Relaxed structures from a DFT study of interstitial Mg in Si2ON2 (Cmc21)

They can include metastable forms and reference structures, such as a clean host or a free molecule. Learned potentials proposed many of the starting structures, and made any amorphous part.

A periodic cell (MgN64O32Si64, charge -3, atomic moments summing to 0.4 μB), relaxed in r2SCAN:
161
Lattice="-8.8846 0 9.712 8.8846 0 9.712 -8.8846 11.0019 0" pbc="T T T"
N -6.395 7.582 0.801
O -8.962 9.569 1.925
Si -2.817 1.872 2.38
Si -1.576 4.641 2.425
Si -6.033 7.45 2.478
Si -7.558 10.154 2.618
O -4.444 7.115 2.694
N -1.828 0.662 2.914
N 1.897 0.716 3.243
N -2.483 3.401 3.169
N -6.94 6.178 3.23
N -6.411 8.938 3.237
Si -9.092 9.278 4.591
Mg -1.356 0.936 4.793
Si -2.894 3.544 4.856
Si -5.978 3.592 4.884
Si -7.287 6.309 4.913
Si -1.554 6.29 4.856
Si -5.994 9.079 4.895
Si 1.638 0.855 4.957
O -4.441 4.06 4.994
O -4.392 9.331 5.068
O -8.857 6.374 5.264
O 0.272 1.363 5.558
N -2.708 2.106 5.65
N 2.748 2.066 5.619
N -1.92 4.79 5.603
N -2.479 7.537 5.594
N -10.642 10.114 5.602
N -6.333 2.075 5.659
N -6.878 4.808 5.669
N -6.359 7.555 5.651
N -6.686 10.392 5.744
Si -2.912 1.924 7.273
Si 2.946 1.929 7.309
Si -1.569 4.64 7.277
Si -7.298 4.666 7.317
Si 1.582 4.667 7.314
Si -11.766 7.419 7.278
Si -6.013 7.417 7.32
Si -2.868 7.398 7.26
Si -10.414 10.167 7.28
Si -7.256 10.215 7.329
Si -1.564 10.167 7.275
Si -6.014 1.916 7.355
O -8.873 4.344 7.549
O -4.437 7.073 7.546
O 4.506 1.614 7.642
O 0.009 4.353 7.56
O -8.834 9.938 7.637
O -4.467 1.594 7.696
N -1.978 0.665 8.033
N -10.823 6.181 8.028
N -1.932 6.167 8.021
N -11.344 8.913 8.047
N -2.533 8.924 7.979
N -6.973 0.686 8.084
N 2.032 0.7 8.105
N -6.39 3.434 8.091
N -2.493 3.426 8.069
N 2.513 3.434 8.066
N -6.931 6.173 8.081
N 1.945 6.184 8.076
N -6.418 8.905 8.085
Si -1.572 0.815 9.69
Si 1.588 0.846 9.742
Si 7.283 0.812 9.7
Si -2.867 3.563 9.725
Si 2.874 3.594 9.738
Si -10.466 6.315 9.704
Si -7.324 6.323 9.744
Si -1.578 6.315 9.697
Si -11.739 9.062 9.71
Si -6.064 9.064 9.744
Si -2.921 9.053 9.652
Si -7.321 0.8 9.789
Si -6.018 3.575 9.761
Si 1.574 6.345 9.751
Si -14.912 9.13 9.805
O 0.003 1.156 9.948
O 4.443 3.956 9.942
O -4.492 9.324 9.935
O -8.908 1.117 9.965
O -4.439 3.891 9.997
O -8.898 6.644 9.962
O -0.009 6.633 9.964
O -13.304 9.379 9.97
N -2.086 10.321 10.344
N 6.344 2.085 10.389
N -2.538 7.538 10.414
N -2.492 2.049 10.474
N -6.42 2.09 10.513
N 2.493 2.093 10.509
N -10.822 4.81 10.458
N -6.927 4.834 10.509
N -1.938 4.809 10.469
N 1.952 4.832 10.504
N -11.386 7.549 10.471
N -6.449 7.577 10.522
N -10.796 10.301 10.467
N -6.934 10.335 10.513
N -15.74 10.378 10.591
Si -1.593 10.124 12.021
Si -2.869 1.916 12.143
Si -1.568 4.686 12.142
Si -11.751 7.406 12.144
Si -2.911 7.412 12.095
Si -10.426 10.168 12.138
Si -6.035 1.902 12.181
Si 2.9 1.93 12.172
Si -7.301 4.669 12.182
Si 1.578 4.673 12.176
Si -6.02 7.406 12.175
Si -7.273 10.176 12.188
O -4.467 6.97 12.341
O -4.44 1.596 12.392
O 4.466 1.614 12.372
O -8.877 4.348 12.383
O 0.002 4.343 12.39
O -8.852 9.856 12.422
N -2.71 8.962 12.772
N -1.923 0.678 12.892
N 1.984 0.68 12.941
N -6.358 3.446 12.925
N -2.487 3.43 12.885
N 2.479 3.419 12.934
N -10.816 6.164 12.891
N -6.955 6.186 12.942
N -1.92 6.209 12.871
N -11.336 8.913 12.885
N -6.344 8.927 12.942
Si -2.813 9.024 14.514
Si -1.554 0.828 14.568
Si 1.612 0.838 14.614
Si -5.956 3.587 14.594
Si -2.853 3.599 14.56
Si -7.293 6.33 14.619
Si -1.538 6.362 14.556
Si -11.711 9.052 14.556
Si -5.954 9.089 14.621
O 0.025 1.16 14.824
O -4.401 4.026 14.781
O -8.872 6.648 14.84
O -4.387 9.413 14.875
N -2.511 2.065 15.303
N -1.917 4.81 15.299
N -2.614 7.471 15.303
N -10.793 10.307 15.302
N -6.917 4.815 15.358
N -6.367 7.579 15.376
N -6.907 10.326 15.367
Si -2.832 1.935 16.993
Si -1.552 4.686 16.962
Si -7.31 10.175 17.044
Si -6.013 7.443 17.062
O -8.882 9.802 17.229
O -4.447 7.115 17.328
N -1.882 0.698 17.7
N -2.487 3.46 17.718
N -6.391 8.947 17.82
Si -2.875 3.587 19.391

A periodic cell (MgN64O32Si64, charge -1, atomic moments summing to 0.3 μB), relaxed in r2SCAN:
161
Lattice="-8.8846 0 9.712 8.8846 0 9.712 -8.8846 11.0019 0" pbc="T T T"
N -6.396 7.563 0.736
Si -2.866 1.926 2.432
Si -1.56 4.692 2.435
Si -5.997 7.418 2.425
Si -7.319 10.138 2.444
O -4.442 6.961 2.536
O -8.883 9.807 2.694
N -6.206 8.995 3.091
N -1.926 0.685 3.184
N 1.961 0.668 3.165
N -2.491 3.442 3.177
N -6.97 6.214 3.177
O -4.442 10.543 4.459
Si -1.533 0.823 4.856
Si 1.641 0.757 4.874
Si -6.026 3.587 4.852
Si -2.858 3.587 4.853
Si -7.29 6.386 4.872
Si -1.594 6.386 4.872
Si -11.754 9.078 4.866
Si -5.538 9.157 4.972
Si -3.347 9.157 4.974
O 0.048 1.095 5.088
O -4.442 3.868 5.098
O -8.887 6.654 5.105
N -6.423 2.073 5.601
N -2.462 2.073 5.601
N 2.504 2.065 5.61
N -6.943 4.832 5.596
N -1.942 4.832 5.596
N -6.37 7.592 5.61
N -2.514 7.592 5.61
N -10.829 10.321 5.612
N -6.859 10.274 5.619
Si -6.021 1.927 7.267
Si -2.863 1.927 7.267
Si 2.87 1.91 7.284
Si -7.304 4.697 7.27
Si -1.581 4.697 7.27
Si 1.563 4.665 7.281
Si -11.756 7.421 7.293
Si -5.982 7.446 7.254
Si -2.902 7.447 7.254
Si -7.288 10.143 7.258
Si -1.596 10.143 7.259
Si -10.449 10.177 7.281
O -4.442 1.597 7.497
O -8.875 4.348 7.524
O -0.01 4.349 7.524
O -8.883 9.849 7.52
O 4.442 1.616 7.551
O -4.442 7.045 7.62
N -6.946 0.687 8.033
N -1.938 0.688 8.033
N 1.953 0.665 8.04
N -6.381 3.439 8.02
N -2.503 3.438 8.02
N 2.487 3.427 8.04
N -10.821 6.18 8.033
N -6.934 6.192 8.032
N -1.951 6.192 8.032
N 1.937 6.181 8.033
N -11.415 8.95 8.045
N -6.412 8.914 8.076
N -2.472 8.914 8.076
Si -7.338 0.836 9.698
Si -1.546 0.836 9.698
Si 1.593 0.812 9.708
Si 7.292 0.812 9.709
Si -11.752 3.577 9.712
Si -6.02 3.588 9.691
Si -2.864 3.587 9.691
Si 2.868 3.577 9.711
Si -10.445 6.322 9.707
Si -7.298 6.336 9.697
Si -1.587 6.336 9.697
Si 1.56 6.322 9.706
Si -14.921 9.073 9.725
Si -11.732 9.074 9.726
Si -6.014 9.068 9.722
Si -2.87 9.068 9.722
O 4.442 3.908 9.949
O -8.904 1.145 9.956
O 0.02 1.145 9.956
O -4.442 3.871 9.952
O -8.875 6.649 9.955
O -0.01 6.648 9.955
O -4.442 9.397 9.983
O -13.326 9.455 10.133
N -6.428 2.086 10.446
N -2.456 2.086 10.446
N -11.373 7.563 10.448
N 2.508 2.064 10.467
N 6.378 2.064 10.467
N -10.82 4.817 10.468
N -6.929 4.825 10.464
N -1.956 4.825 10.463
N 1.936 4.817 10.468
N -6.383 7.563 10.487
N -2.501 7.563 10.487
N -15.824 10.338 10.468
N -10.829 10.338 10.468
N -6.939 10.312 10.483
N -1.946 10.312 10.483
Si -6.047 1.927 12.107
Si -2.838 1.927 12.107
Si 2.867 1.926 12.144
Si -7.298 4.676 12.135
Si -1.587 4.675 12.135
Si 1.56 4.692 12.147
Si -11.772 7.418 12.137
Si -7.314 10.168 12.149
Si -1.571 10.168 12.15
O -4.443 1.463 12.181
Si -6.013 7.42 12.153
Si -2.871 7.42 12.153
Si -10.451 10.139 12.157
Mg -13.326 10.26 12.295
O 4.443 1.604 12.399
O -8.869 4.342 12.383
O -0.016 4.342 12.382
O -4.442 7.096 12.409
O -8.887 9.808 12.406
N -11.563 8.995 12.803
N -1.962 0.668 12.877
N 1.927 0.685 12.896
N -6.35 3.427 12.883
N -2.535 3.427 12.883
N 2.492 3.442 12.888
N -10.799 6.214 12.89
N -6.934 6.175 12.905
N -1.95 6.175 12.905
N -6.383 8.932 12.906
N -2.501 8.932 12.907
Si -1.641 0.757 14.586
Si 1.534 0.823 14.568
Si -6.012 3.568 14.574
Si -2.872 3.568 14.574
Si -7.319 6.327 14.576
Si -1.565 6.327 14.576
Si -6.015 9.078 14.578
O -0.048 1.095 14.8
O -4.442 3.909 14.81
O -8.882 6.654 14.817
O -4.442 9.402 14.828
N -2.504 2.065 15.322
N -6.942 4.811 15.32
N -1.942 4.811 15.32
N -6.382 7.567 15.334
N -2.502 7.566 15.334
N -10.909 10.274 15.332
N -6.94 10.321 15.324
Si -2.869 1.909 16.996
Si -1.563 4.665 16.993
Si -6.013 7.421 17.005
Si -7.32 10.177 16.993
O -8.886 9.849 17.232
O -4.442 7.096 17.263
N -1.953 0.666 17.752
N -2.488 3.426 17.752
N -6.354 8.95 17.757

A periodic cell (MgN64O32Si64, charge +1, atomic moments summing to 0.4 μB), relaxed in r2SCAN:
161
Lattice="-8.8846 0 9.712 8.8846 0 9.712 -8.8846 11.0019 0" pbc="T T T"
N -6.371 7.556 0.749
Si -2.884 1.909 2.434
Si -1.596 4.675 2.441
Si -6.011 7.421 2.425
Si -7.311 10.166 2.424
O -4.438 7.088 2.677
O -8.885 9.837 2.66
N -1.939 0.681 3.179
N 1.939 0.681 3.179
N -2.511 3.432 3.178
N -6.943 6.182 3.175
N -6.38 8.931 3.181
Si -6.023 3.577 4.848
Si -7.316 6.341 4.843
Si -1.571 0.828 4.854
Si 1.571 0.828 4.854
Si -2.884 3.579 4.859
Si -1.574 6.332 4.857
Si -11.758 9.082 4.851
Si -6.011 9.082 4.851
O 0 1.163 5.101
O -4.454 3.918 5.102
O -8.884 6.677 5.098
O -4.441 9.411 5.107
N -6.387 2.068 5.607
N -2.51 2.067 5.604
N 2.51 2.067 5.605
N -6.97 4.817 5.598
N -1.945 4.818 5.601
N -6.376 7.567 5.603
N -2.498 7.571 5.605
N -10.823 10.318 5.605
N -6.946 10.318 5.605
Si -6.017 1.914 7.277
Si -2.873 1.921 7.281
Si 2.873 1.921 7.282
Si -7.286 4.698 7.268
Si -1.572 4.67 7.277
Si 1.57 4.67 7.277
Si -11.773 7.439 7.271
Si -5.996 7.439 7.272
Si -2.861 7.424 7.281
Si -10.454 10.176 7.278
Si -7.315 10.176 7.278
Si -1.57 10.171 7.285
O -4.447 1.595 7.537
O 4.447 1.596 7.537
O -0.001 4.333 7.512
O -4.433 7.098 7.528
O -8.885 9.847 7.532
O -8.885 4.403 7.64
N -6.955 0.685 8.042
N -1.942 0.684 8.034
N 1.942 0.683 8.034
N -6.37 3.445 8.024
N -2.505 3.434 8.033
N 2.504 3.434 8.034
N -10.848 6.195 8.03
N -6.921 6.195 8.03
N -1.933 6.181 8.03
N 1.933 6.181 8.031
N -11.384 8.937 8.033
N -6.385 8.937 8.034
N -2.503 8.934 8.038
Si -7.302 0.8 9.721
Si -1.569 0.83 9.707
Si 1.57 0.83 9.707
Si 7.302 0.8 9.721
Mg -8.885 3.605 9.739
Si -5.969 3.56 9.695
Si -2.851 3.581 9.71
Si 2.851 3.58 9.71
Si 5.968 3.56 9.694
Si -1.567 6.332 9.706
Si 1.567 6.332 9.706
Si -10.475 6.355 9.694
Si -7.294 6.355 9.694
Si -14.883 9.065 9.71
Si -11.746 9.087 9.706
Si -6.023 9.086 9.706
Si -2.886 9.066 9.71
O -8.884 6.604 9.93
O 0 1.165 9.955
O -4.426 3.934 9.973
O 4.426 3.933 9.972
O 0 6.676 9.955
O -13.314 9.393 9.956
O -4.456 9.394 9.957
O -8.885 0.979 10.1
N -10.774 4.784 10.428
N -6.996 4.784 10.428
N -6.364 2.06 10.463
N -2.505 2.066 10.461
N 2.505 2.066 10.462
N 6.364 2.06 10.463
N -1.922 4.817 10.459
N 1.922 4.816 10.459
N -11.38 7.571 10.471
N -6.389 7.571 10.471
N -2.513 7.556 10.461
N -15.785 10.307 10.474
N -10.816 10.319 10.462
N -6.953 10.319 10.463
N -1.985 10.307 10.473
Si -6.001 1.909 12.146
Si -2.862 1.921 12.138
Si 2.862 1.921 12.138
Si -1.567 4.672 12.136
Si 1.566 4.672 12.136
Si -11.757 7.433 12.145
Si -6.012 7.433 12.145
Si -2.874 7.421 12.137
Si -10.453 10.175 12.138
Si -7.317 10.175 12.138
Si -1.574 10.167 12.136
Si -7.289 4.675 12.153
O -8.885 4.312 12.28
O -4.433 1.593 12.398
O 4.432 1.592 12.398
O 0 4.343 12.398
O -4.447 7.088 12.389
O -8.885 9.836 12.389
N -1.932 0.684 12.892
N 1.932 0.683 12.892
N -6.374 3.432 12.89
N -2.497 3.434 12.889
N 2.498 3.434 12.889
N -10.82 6.184 12.885
N -6.95 6.184 12.885
N -1.942 6.183 12.887
N -11.386 8.939 12.894
N -6.384 8.938 12.894
N -2.505 8.931 12.893
Si -1.567 0.827 14.566
Si 1.567 0.827 14.566
Si -6.001 3.579 14.572
Si -2.862 3.577 14.56
Si -7.31 6.331 14.569
Si -1.568 6.342 14.555
Si -11.755 9.085 14.569
Si -6.015 9.085 14.569
O 0 1.161 14.824
O -4.431 3.918 14.814
O -8.884 6.65 14.801
O -4.444 9.411 14.819
N -2.498 2.068 15.319
N -6.94 4.818 15.313
N -1.915 4.817 15.31
N -6.386 7.571 15.318
N -2.508 7.567 15.315
N -10.824 10.321 15.323
N -6.946 10.321 15.324
Si -2.868 1.914 16.989
Si -1.599 4.698 16.979
Si -6.024 7.424 16.994
Si -7.315 10.171 16.997
O -4.452 7.098 17.241
O -8.885 9.841 17.247
N -2.515 3.445 17.736
N -6.382 8.934 17.75
N -1.929 0.685 17.754

A periodic cell (MgN32O16Si32), relaxed in r2SCAN:
81
Lattice="8.8846 -5.5009 0 -8.8846 -5.5009 0 0 -5.5009 -9.712" pbc="T T T"
O -0.024 -15.378 -9.561
O -0.004 -9.872 -9.564
O -4.453 -12.503 -9.543
O 4.429 -12.567 -9.366
Mg -4.467 -10.446 -9.17
N -2.504 -14.427 -9.006
N 2.449 -14.426 -8.98
N 1.945 -11.682 -9.007
N 6.912 -11.686 -9.008
N -6.832 -11.606 -8.99
N -2.068 -11.613 -8.991
N -2.478 -8.93 -8.98
N 2.477 -8.922 -9.005
Si -1.6 -11.814 -7.323
Si 1.561 -11.8 -7.337
O -4.458 -9.483 -7.298
Si 2.851 -9.07 -7.319
Si 6.007 -9.073 -7.32
Si -6.094 -9.04 -7.303
Si -2.82 -9.044 -7.305
Si -1.588 -6.303 -7.338
Si 1.576 -6.31 -7.323
O -0.021 -12.143 -7.151
O -0.003 -6.644 -7.158
O 4.429 -9.399 -7.118
N -2.519 -13.055 -6.585
N 2.493 -13.042 -6.561
N -6.952 -10.307 -6.55
N -1.964 -10.311 -6.55
N 1.916 -10.302 -6.57
N 6.941 -10.305 -6.571
N 2.494 -7.551 -6.584
N -2.519 -7.546 -6.561
Si -1.578 -10.183 -4.871
Si 1.577 -10.13 -4.869
Si -6.035 -7.403 -4.878
Si -2.876 -7.406 -4.878
Si 2.865 -7.44 -4.887
Si 5.995 -7.442 -4.887
Si 1.55 -4.679 -4.87
Si -1.605 -4.632 -4.87
O 4.43 -7.034 -4.709
O -0.014 -9.838 -4.65
O -4.455 -7.092 -4.649
O -0.014 -4.338 -4.647
N 1.912 -11.677 -4.151
N -6.39 -8.93 -4.15
N -2.523 -8.934 -4.151
N -1.937 -6.179 -4.152
N -1.952 -11.694 -4.145
N 2.507 -8.923 -4.135
N 6.349 -8.927 -4.136
N 1.927 -6.19 -4.145
Si -2.879 -9.082 -2.478
Si 1.596 -6.372 -2.466
Si 7.262 -6.375 -2.466
Si -7.336 -6.286 -2.478
Si -1.575 -6.289 -2.478
Si 2.851 -3.579 -2.478
Si 3.256 -9.108 -2.437
Si -3.283 -3.609 -2.438
O -0.025 -12.113 -2.192
O -4.457 -9.349 -2.207
O -0.001 -6.612 -2.191
N -1.989 -10.337 -1.728
N 2.03 -10.308 -1.746
N -6.434 -7.571 -1.725
N -2.476 -7.574 -1.725
N 2.572 -7.575 -1.728
N 6.288 -7.579 -1.727
N -2.059 -4.81 -1.746
N 1.96 -4.833 -1.728
O -4.457 -3.918 -1.051
Si -2.845 -7.442 -0.071
Si 2.892 -7.419 -0.061
Si 1.578 -4.688 -0.069
Si 7.278 -4.692 -0.069
Si -7.338 -4.634 -0.117
Si -1.574 -4.638 -0.117
Si -2.92 -1.922 -0.061
Si 2.822 -1.939 -0.071

A periodic cell (MgN32O16Si32, charge -2), relaxed in r2SCAN:
81
Lattice="8.8846 -5.5009 0 -8.8846 -5.5009 0 0 -5.5009 -9.712" pbc="T T T"
Si 1.512 -10.172 -9.65
Si -7.302 -10.104 -9.695
Si 2.791 -7.403 -9.682
O -0.009 -15.322 -9.555
Si 2.833 -12.825 -9.644
O -4.516 -12.679 -9.471
O 4.431 -12.519 -9.523
O -0.076 -9.873 -9.475
N -2.16 -11.631 -9.105
N -2.568 -8.881 -9.054
N -2.501 -14.416 -9.003
N 6.946 -11.657 -8.999
N 2.459 -14.358 -8.919
N -6.937 -11.612 -8.923
N 2.371 -8.868 -8.911
N 2.007 -11.58 -8.839
O -0.114 -12.322 -7.774
Si -1.635 -11.796 -7.478
Si -2.875 -9.081 -7.356
Si 6.034 -9.065 -7.325
Si -6.054 -9.014 -7.251
Si 2.858 -9.047 -7.269
Si -1.579 -6.333 -7.315
Si 1.585 -6.294 -7.246
Si 1.318 -11.784 -7.12
O 4.449 -9.376 -7.105
O -4.474 -9.326 -7.058
O 0.006 -6.659 -7.063
N -1.895 -10.302 -6.802
N -2.464 -13.056 -6.582
N 6.964 -10.308 -6.564
N -2.528 -7.554 -6.567
N 2.405 -13.038 -6.481
N -6.958 -10.281 -6.489
N 1.91 -10.228 -6.482
N 2.567 -7.505 -6.499
Si 0.083 -12.528 -5.007
Mg -1.403 -9.965 -4.945
Si -2.99 -7.419 -4.883
Si 6.116 -7.411 -4.898
Si -1.585 -4.717 -4.873
Si 1.601 -10.032 -4.794
Si -6.054 -7.404 -4.833
Si 3.012 -7.372 -4.827
Si 1.589 -4.675 -4.806
O -4.537 -6.887 -4.703
O 4.582 -6.945 -4.612
O -0.003 -4.623 -4.507
N -1.624 -11.852 -4.156
O 0.239 -9.467 -4.243
N 6.348 -8.966 -4.162
N 1.848 -11.662 -4.054
N -6.355 -8.927 -4.053
N -2.835 -8.891 -4.125
N 2.775 -8.916 -4.093
N -2.027 -6.2 -4.134
N 2.058 -6.167 -4.051
Si -2.98 -9.054 -2.49
Si -1.608 -6.337 -2.478
Si 7.349 -6.28 -2.452
Si -2.837 -3.542 -2.47
Si 2.942 -9.011 -2.388
Si 1.549 -6.318 -2.412
Si 2.825 -3.572 -2.362
Si -7.309 -6.257 -2.349
O -0.028 -6.67 -2.244
O 4.5 -9.325 -2.071
O 0.016 -12.02 -2.009
O 4.371 -3.896 -2.006
N -1.916 -4.79 -1.756
N -2.006 -10.288 -1.734
N -2.561 -7.555 -1.724
N 6.407 -7.521 -1.731
N 2.038 -10.273 -1.635
N -6.44 -7.546 -1.643
N 2.467 -7.533 -1.62
N 1.87 -4.801 -1.633
Si -2.95 -7.435 -0.077
Si -1.653 -4.652 -0.059
Si 7.297 -4.646 -0.065
Si -2.894 -1.874 -0.062

A periodic cell (MgN64O32Si64, charge -2), relaxed in r2SCAN:
161
Lattice="-8.8846 0 9.712 8.8846 0 9.712 -8.8846 11.0019 0" pbc="T T T"
N -6.399 7.583 0.785
O -8.974 9.62 1.998
Si -2.828 1.889 2.382
Si -1.578 4.654 2.427
Si -6.044 7.445 2.46
Si -7.53 10.186 2.58
O -4.459 7.124 2.692
N -1.851 0.668 2.926
N 1.91 0.733 3.208
N -2.488 3.414 3.171
N -6.956 6.179 3.207
N -6.422 8.942 3.229
Si -8.795 9.454 4.738
Mg -1.405 0.984 4.801
Si -1.562 6.307 4.849
Si -11.695 9.053 4.845
Si 1.572 0.881 4.901
Si -5.996 3.599 4.868
Si -2.922 3.572 4.854
Si -7.31 6.307 4.889
Si -5.998 9.042 4.883
O -4.468 4.096 4.984
O -4.432 9.407 5.123
O -8.887 6.437 5.197
O 0.237 1.452 5.51
N 2.739 2.021 5.595
N -6.332 2.078 5.644
N -2.762 2.127 5.647
N -6.932 4.802 5.646
N -1.935 4.809 5.6
N -6.335 7.522 5.636
N -2.506 7.552 5.584
N -10.569 10.119 5.594
N -6.948 10.293 5.67
Si -6.021 1.92 7.341
Si -2.935 1.943 7.273
Si 2.938 1.924 7.289
Si -7.314 4.665 7.305
Si -1.575 4.651 7.272
Si 1.575 4.665 7.297
Si -11.754 7.42 7.275
Si -6.007 7.397 7.312
Si -2.87 7.401 7.256
Si -10.429 10.176 7.294
Si -1.563 10.169 7.267
Si -7.29 10.188 7.359
O 4.496 1.603 7.625
O -8.885 4.342 7.553
O 0.003 4.362 7.551
O -4.434 7.069 7.559
O -4.48 1.596 7.711
O -8.858 9.922 7.685
N -1.987 0.678 8.018
N 2.504 3.424 8.046
N -10.822 6.183 8.031
N -1.931 6.18 8.02
N -11.367 8.924 8.037
N -2.534 8.928 7.974
N -6.985 0.689 8.067
N 2.031 0.681 8.075
N -6.395 3.441 8.071
N -2.5 3.438 8.065
N -6.945 6.174 8.068
N 1.951 6.182 8.058
N -6.402 8.901 8.065
Si -2.92 9.053 9.642
Si -1.575 0.825 9.679
Si 1.589 0.841 9.724
Si 7.279 0.834 9.684
Si -6.019 3.58 9.741
Si -2.871 3.575 9.719
Si 2.868 3.589 9.719
Si -10.467 6.324 9.709
Si -7.327 6.322 9.738
Si -1.573 6.323 9.695
Si 1.574 6.341 9.732
Si -11.751 9.072 9.708
Si -6.057 9.059 9.737
Si -7.324 0.807 9.769
Si -14.916 9.126 9.785
O 0.005 1.156 9.916
O 4.433 3.958 9.934
O -4.487 9.325 9.94
O -8.912 1.117 9.964
O -4.443 3.901 9.99
O -0.004 6.64 9.957
O -8.898 6.656 9.962
O -13.315 9.386 9.967
N -2.097 10.335 10.328
N 6.342 2.093 10.393
N -2.51 7.561 10.434
N -6.415 2.091 10.488
N -2.485 2.062 10.465
N 2.495 2.085 10.488
N -10.828 4.818 10.458
N -6.934 4.831 10.496
N -1.945 4.82 10.466
N 1.944 4.827 10.483
N -11.391 7.561 10.469
N -6.431 7.569 10.509
N -10.808 10.313 10.458
N -6.942 10.327 10.493
N -15.755 10.374 10.569
Si -1.608 10.173 11.974
Si -2.863 1.915 12.132
Si -1.57 4.671 12.133
Si -11.766 7.417 12.141
Si -2.851 7.426 12.121
Si -10.441 10.171 12.132
Si -6.018 1.917 12.152
Si 2.891 1.929 12.157
Si -7.298 4.675 12.17
Si 1.57 4.67 12.155
Si -6.005 7.424 12.168
Si -7.292 10.178 12.172
O -4.433 1.592 12.373
O 4.458 1.617 12.366
O -0.003 4.332 12.377
O -8.877 4.374 12.386
O -4.429 7.09 12.368
O -8.868 9.841 12.406
N -1.919 0.683 12.886
N 1.968 0.683 12.922
N -6.356 3.446 12.91
N -2.493 3.426 12.884
N 2.47 3.42 12.917
N -10.825 6.18 12.886
N -6.924 6.189 12.93
N -1.923 6.182 12.885
N -11.38 8.935 12.885
N -6.35 8.942 12.928
N -2.482 8.932 12.869
Si -1.552 0.828 14.562
Si 1.61 0.842 14.6
Si -5.967 3.567 14.583
Si -2.868 3.576 14.557
Si -7.291 6.327 14.602
Si -1.574 6.293 14.569
Si -11.743 9.075 14.56
Si -5.959 9.095 14.605
O 0.024 1.158 14.825
O -4.413 3.999 14.788
O -8.871 6.654 14.821
O -4.378 9.435 14.85
N -2.515 2.056 15.301
N -6.925 4.803 15.341
N -1.935 4.784 15.317
N -2.553 7.499 15.298
N -10.802 10.312 15.298
N -6.359 7.581 15.355
N -6.903 10.331 15.354
Si -2.84 1.932 16.988
Si -1.564 4.677 16.983
Si -6.011 7.441 17.041
Si -7.311 10.176 17.028
O -8.883 9.8 17.216
O -4.439 7.111 17.28
N -1.883 0.701 17.693
N -2.502 3.454 17.724
N -6.388 8.946 17.801
Si -2.884 3.594 19.396

A periodic cell (MgN32O16Si32, charge -3, atomic moments summing to 0.3 μB), relaxed in r2SCAN:
81
Lattice="8.8846 -5.5009 0 -8.8846 -5.5009 0 0 -5.5009 -9.712" pbc="T T T"
O -4.42 -12.626 -9.513
O 4.478 -12.598 -9.531
O 0.017 -9.873 -9.454
O 0.039 -15.297 -9.42
N -2.448 -14.439 -8.959
N 2.511 -14.425 -8.962
N 1.961 -11.679 -8.95
N -2.465 -8.905 -8.967
N -6.876 -11.663 -8.921
N -1.927 -11.678 -8.943
N 6.949 -11.66 -8.928
N 2.509 -8.917 -8.95
Si -1.597 -11.782 -7.264
Si 1.614 -11.824 -7.266
Si 2.892 -9.072 -7.289
Si 6.052 -9.074 -7.303
Si -6.018 -9.042 -7.283
Si -2.852 -9 -7.283
Si -1.569 -6.336 -7.26
Si 1.616 -6.321 -7.276
O 4.471 -9.375 -7.06
O -4.433 -9.332 -7.101
O 0.035 -6.597 -7.033
O -0.005 -12.128 -6.893
N -2.469 -13.066 -6.524
N 2.345 -13.129 -6.477
N -6.834 -10.349 -6.515
N -1.974 -10.286 -6.537
N 1.99 -10.313 -6.535
N 6.951 -10.305 -6.532
N 2.525 -7.575 -6.51
N -2.466 -7.549 -6.495
Si -1.574 -4.701 -4.866
Si 1.696 -4.675 -4.857
Mg 0.46 -13.129 -4.828
Si 1.588 -10.176 -4.835
Si -1.568 -10.105 -4.85
O 0.021 -9.7 -4.769
Si -3.241 -7.375 -4.775
Si 2.92 -7.437 -4.841
Si 6.089 -7.371 -4.824
O 0.06 -4.292 -4.782
Si -5.559 -7.295 -4.747
O 4.495 -7.077 -4.603
N -1.766 -11.68 -4.164
N 1.924 -11.709 -4.16
N -6.344 -8.892 -4.114
N -2.576 -8.933 -4.109
N 2.55 -8.94 -4.093
N 6.459 -8.908 -4.113
N -1.99 -6.175 -4.123
N 1.99 -6.186 -4.097
O -4.417 -7.109 -3.472
O 0.031 -2.218 -2.969
Si -1.598 -6.335 -2.459
Si -2.877 -9.109 -2.421
Si 2.909 -9.108 -2.407
Si -7.71 -6.368 -2.404
Si 7.843 -6.384 -2.389
Si 1.595 -6.312 -2.423
Si -2.77 -3.501 -2.418
Si 2.873 -3.486 -2.416
O 0.007 -6.598 -2.266
O 4.517 -9.265 -2.198
O -4.459 -9.4 -2.069
N -1.92 -10.337 -1.7
N 2.033 -10.342 -1.66
N 2.489 -7.569 -1.675
N 6.554 -7.527 -1.678
N -1.945 -4.827 -1.668
N 1.97 -4.81 -1.675
N -6.537 -7.554 -1.633
N -2.401 -7.604 -1.647
Si 7.371 -4.699 -0.059
Si -2.833 -7.444 -0.013
Si 2.894 -7.429 -0.01
Si -7.29 -4.689 -0.035
Si -1.566 -4.66 -0.004
Si 1.598 -4.655 -0.011
Si -2.801 -1.884 -0.05
Si 2.862 -1.899 -0.038
